Relaxed structures: LiC

Biaxial strain was applied to LiC in the (001) plane. Positive strain is tensile. The atoms and the rest of the lattice relaxed, so that the only stress is the imposed one.

LiC (Immm), -2% biaxial strain in the (001) plane, relaxed in PBE:
{"group": "Immm", "cell": {"a": 3.556, "b": 4.734, "c": 5.407}, "sites": [["C", "4g", 0, 0.1326, 0], ["Li", "4j", 0, 0.5, 0.2383]]}

LiC (Immm), -1% biaxial strain in the (001) plane, relaxed in PBE:
{"group": "Immm", "cell": {"a": 3.592, "b": 4.782, "c": 5.387}, "sites": [["C", "4g", 0, 0.1314, 0], ["Li", "4j", 0, 0.5, 0.2381]]}

LiC (Immm), +1% biaxial strain in the (001) plane, relaxed in PBE:
{"group": "Immm", "cell": {"a": 3.665, "b": 4.878, "c": 5.352}, "sites": [["C", "4g", 0, 0.129, 0], ["Li", "4j", 0, 0.5, 0.238]]}

LiC (Immm), +2% biaxial strain in the (001) plane, relaxed in PBE:
{"group": "Immm", "cell": {"a": 3.701, "b": 4.927, "c": 5.337}, "sites": [["C", "4g", 0, 0.1279, 0], ["Li", "4j", 0, 0.5, 0.2381]]}

LiC (Immm), +2% biaxial strain in the (001) plane, other dimensions held, relaxed in PBE:
{"group": "Immm", "cell": {"a": 3.701, "b": 4.927, "c": 5.369}, "sites": [["C", "4g", 0, 0.1279, 0], ["Li", "4j", 0, 0.5, 0.2379]]}
